Relaxed structures: ZnCO3

In ZnCO3, every Zn atom was replaced by Mg, Ca or Cd. Each began in the structure of ZnCO3, and the atoms and the lattice relaxed within its symmetry.

CdCO3 (R-3c), held on the lattice of ZnCO3, relaxed in PBEsol (VASP):
{"group": "R-3c", "cell": {"a": 4.665, "c": 14.881}, "sites": [["C", "6a", 0, 0, 0.25], ["Cd", "6b", 0, 0, 0], ["O", "18e", 0, 0.2716, 0.75]]}
